Relaxed structures: AlBN2

Biaxial strain was applied to AlBN2 in the (0001) plane. Positive strain is tensile. Indices refer to the conventional cell of the ordered crystal (P3m1). The atoms and the rest of the lattice relaxed, so that the only stress is the imposed one.

AlBN2 (P3m1), -3% biaxial strain in the (0001) plane, relaxed in r2SCAN:
{"group": "P3m1", "cell": {"a": 2.756, "c": 18.816}, "sites": [["Al", "1a", 0, 0, 0.4788], ["Al", "1a", 0, 0, 0.7572], ["Al", "1c", "2/3", "1/3", 0.618], ["Al", "1c", "2/3", "1/3", 0.8963], ["B", "1a", 0, 0, 0.0175], ["B", "1a", 0, 0, 0.2393], ["B", "1c", "2/3", "1/3", 0.1285], ["B", "1c", "2/3", "1/3", 0.3503], ["N", "1a", 0, 0, 0.1571], ["N", "1a", 0, 0, 0.3786], ["N", "1a", 0, 0, 0.6592], ["N", "1a", 0, 0, 0.9368], ["N", "1c", "2/3", "1/3", 0.0463], ["N", "1c", "2/3", "1/3", 0.2679], ["N", "1c", "2/3", "1/3", 0.52], ["N", "1c", "2/3", "1/3", 0.7984]]}

AlBN2 (P3m1), -3% biaxial strain in the (0001) plane, relaxed in PBEsol:
{"group": "P3m1", "cell": {"a": 2.751, "c": 18.877}, "sites": [["Al", "1a", 0, 0, 0.4777], ["Al", "1a", 0, 0, 0.7571], ["Al", "1c", "2/3", "1/3", 0.6175], ["Al", "1c", "2/3", "1/3", 0.8967], ["B", "1a", 0, 0, 0.0184], ["B", "1a", 0, 0, 0.2392], ["B", "1c", "2/3", "1/3", 0.1289], ["B", "1c", "2/3", "1/3", 0.3497], ["N", "1a", 0, 0, 0.1571], ["N", "1a", 0, 0, 0.3774], ["N", "1a", 0, 0, 0.6593], ["N", "1a", 0, 0, 0.938], ["N", "1c", "2/3", "1/3", 0.0469], ["N", "1c", "2/3", "1/3", 0.2674], ["N", "1c", "2/3", "1/3", 0.5197], ["N", "1c", "2/3", "1/3", 0.799]]}

AlBN2 (P3m1), -1.5% biaxial strain in the (0001) plane, relaxed in r2SCAN:
{"group": "P3m1", "cell": {"a": 2.799, "c": 18.745}, "sites": [["Al", "1a", 0, 0, 0.4796], ["Al", "1a", 0, 0, 0.7575], ["Al", "1c", "2/3", "1/3", 0.6186], ["Al", "1c", "2/3", "1/3", 0.8964], ["B", "1a", 0, 0, 0.017], ["B", "1a", 0, 0, 0.2394], ["B", "1c", "2/3", "1/3", 0.1283], ["B", "1c", "2/3", "1/3", 0.3506], ["N", "1a", 0, 0, 0.1569], ["N", "1a", 0, 0, 0.379], ["N", "1a", 0, 0, 0.6589], ["N", "1a", 0, 0, 0.936], ["N", "1c", "2/3", "1/3", 0.0458], ["N", "1c", "2/3", "1/3", 0.268], ["N", "1c", "2/3", "1/3", 0.52], ["N", "1c", "2/3", "1/3", 0.7979]]}

AlBN2 (P3m1), -1.5% biaxial strain in the (0001) plane, relaxed in PBEsol:
{"group": "P3m1", "cell": {"a": 2.794, "c": 18.801}, "sites": [["Al", "1a", 0, 0, 0.4786], ["Al", "1a", 0, 0, 0.7575], ["Al", "1c", "2/3", "1/3", 0.6181], ["Al", "1c", "2/3", "1/3", 0.8969], ["B", "1a", 0, 0, 0.0179], ["B", "1a", 0, 0, 0.2393], ["B", "1c", "2/3", "1/3", 0.1287], ["B", "1c", "2/3", "1/3", 0.3501], ["N", "1a", 0, 0, 0.157], ["N", "1a", 0, 0, 0.3778], ["N", "1a", 0, 0, 0.659], ["N", "1a", 0, 0, 0.9372], ["N", "1c", "2/3", "1/3", 0.0464], ["N", "1c", "2/3", "1/3", 0.2675], ["N", "1c", "2/3", "1/3", 0.5196], ["N", "1c", "2/3", "1/3", 0.7985]]}

AlBN2 (P3m1), +1.5% biaxial strain in the (0001) plane, relaxed in r2SCAN:
{"group": "P3m1", "cell": {"a": 2.884, "c": 18.603}, "sites": [["Al", "1a", 0, 0, 0.4812], ["Al", "1a", 0, 0, 0.7582], ["Al", "1c", "2/3", "1/3", 0.6197], ["Al", "1c", "2/3", "1/3", 0.8968], ["B", "1a", 0, 0, 0.0159], ["B", "1a", 0, 0, 0.2396], ["B", "1c", "2/3", "1/3", 0.1279], ["B", "1c", "2/3", "1/3", 0.3512], ["N", "1a", 0, 0, 0.1566], ["N", "1a", 0, 0, 0.3797], ["N", "1a", 0, 0, 0.6585], ["N", "1a", 0, 0, 0.9345], ["N", "1c", "2/3", "1/3", 0.045], ["N", "1c", "2/3", "1/3", 0.2682], ["N", "1c", "2/3", "1/3", 0.5199], ["N", "1c", "2/3", "1/3", 0.797]]}

AlBN2 (P3m1), +1.5% biaxial strain in the (0001) plane, relaxed in PBEsol:
{"group": "P3m1", "cell": {"a": 2.879, "c": 18.646}, "sites": [["Al", "1a", 0, 0, 0.4802], ["Al", "1a", 0, 0, 0.7583], ["Al", "1c", "2/3", "1/3", 0.6193], ["Al", "1c", "2/3", "1/3", 0.8972], ["B", "1a", 0, 0, 0.0169], ["B", "1a", 0, 0, 0.2395], ["B", "1c", "2/3", "1/3", 0.1283], ["B", "1c", "2/3", "1/3", 0.3507], ["N", "1a", 0, 0, 0.1566], ["N", "1a", 0, 0, 0.3786], ["N", "1a", 0, 0, 0.6585], ["N", "1a", 0, 0, 0.9356], ["N", "1c", "2/3", "1/3", 0.0455], ["N", "1c", "2/3", "1/3", 0.2677], ["N", "1c", "2/3", "1/3", 0.5195], ["N", "1c", "2/3", "1/3", 0.7975]]}

AlBN2 (P3m1), +3% biaxial strain in the (0001) plane, relaxed in r2SCAN:
{"group": "P3m1", "cell": {"a": 2.926, "c": 18.532}, "sites": [["Al", "1a", 0, 0, 0.4819], ["Al", "1a", 0, 0, 0.7586], ["Al", "1c", "2/3", "1/3", 0.6203], ["Al", "1c", "2/3", "1/3", 0.897], ["B", "1a", 0, 0, 0.0154], ["B", "1a", 0, 0, 0.2396], ["B", "1c", "2/3", "1/3", 0.1276], ["B", "1c", "2/3", "1/3", 0.3515], ["N", "1a", 0, 0, 0.1565], ["N", "1a", 0, 0, 0.3801], ["N", "1a", 0, 0, 0.6583], ["N", "1a", 0, 0, 0.9338], ["N", "1c", "2/3", "1/3", 0.0446], ["N", "1c", "2/3", "1/3", 0.2683], ["N", "1c", "2/3", "1/3", 0.5199], ["N", "1c", "2/3", "1/3", 0.7966]]}

AlBN2 (P3m1), +3% biaxial strain in the (0001) plane, relaxed in PBEsol:
{"group": "P3m1", "cell": {"a": 2.922, "c": 18.568}, "sites": [["Al", "1a", 0, 0, 0.4811], ["Al", "1a", 0, 0, 0.7586], ["Al", "1c", "2/3", "1/3", 0.6199], ["Al", "1c", "2/3", "1/3", 0.8974], ["B", "1a", 0, 0, 0.0164], ["B", "1a", 0, 0, 0.2396], ["B", "1c", "2/3", "1/3", 0.1281], ["B", "1c", "2/3", "1/3", 0.351], ["N", "1a", 0, 0, 0.1565], ["N", "1a", 0, 0, 0.379], ["N", "1a", 0, 0, 0.6582], ["N", "1a", 0, 0, 0.9348], ["N", "1c", "2/3", "1/3", 0.0451], ["N", "1c", "2/3", "1/3", 0.2679], ["N", "1c", "2/3", "1/3", 0.5194], ["N", "1c", "2/3", "1/3", 0.797]]}

AlBN2 (P3m1), +3% biaxial strain in the (0001) plane, other dimensions held, relaxed in r2SCAN:
{"group": "P3m1", "cell": {"a": 2.926, "c": 18.675}, "sites": [["Al", "1a", 0, 0, 0.4817], ["Al", "1a", 0, 0, 0.7585], ["Al", "1c", "2/3", "1/3", 0.6201], ["Al", "1c", "2/3", "1/3", 0.897], ["B", "1a", 0, 0, 0.0155], ["B", "1a", 0, 0, 0.2394], ["B", "1c", "2/3", "1/3", 0.1276], ["B", "1c", "2/3", "1/3", 0.3512], ["N", "1a", 0, 0, 0.1566], ["N", "1a", 0, 0, 0.38], ["N", "1a", 0, 0, 0.6584], ["N", "1a", 0, 0, 0.9341], ["N", "1c", "2/3", "1/3", 0.0448], ["N", "1c", "2/3", "1/3", 0.2683], ["N", "1c", "2/3", "1/3", 0.5199], ["N", "1c", "2/3", "1/3", 0.7969]]}

AlBN2 (P3m1), +3% biaxial strain in the (0001) plane, other dimensions held, relaxed in PBEsol:
{"group": "P3m1", "cell": {"a": 2.922, "c": 18.723}, "sites": [["Al", "1a", 0, 0, 0.4808], ["Al", "1a", 0, 0, 0.7586], ["Al", "1c", "2/3", "1/3", 0.6197], ["Al", "1c", "2/3", "1/3", 0.8975], ["B", "1a", 0, 0, 0.0165], ["B", "1a", 0, 0, 0.2394], ["B", "1c", "2/3", "1/3", 0.1281], ["B", "1c", "2/3", "1/3", 0.3507], ["N", "1a", 0, 0, 0.1566], ["N", "1a", 0, 0, 0.3788], ["N", "1a", 0, 0, 0.6584], ["N", "1a", 0, 0, 0.9352], ["N", "1c", "2/3", "1/3", 0.0453], ["N", "1c", "2/3", "1/3", 0.2678], ["N", "1c", "2/3", "1/3", 0.5195], ["N", "1c", "2/3", "1/3", 0.7973]]}
